Relaxed structures: Mo2S3Se

In a sheet of Mo2S3Se, every Mo atom was replaced by Nb or Re. Each began in the structure of Mo2S3Se, and the atoms and the in-plane lattice relaxed within its symmetry.

A sheet of Nb2S3Se, held on the lattice of Mo2S3Se, relaxed in PBE (VASP):
6
Lattice="5.5664 0 0 0 3.2167 0 0 0 16.2978" pbc="T T F"
Se 1.851 0 6.418
S 4.632 1.608 6.65
Nb 3.696 0 8.238
Nb 0.932 1.608 8.234
S 1.837 0 9.825
S 4.637 1.608 9.829
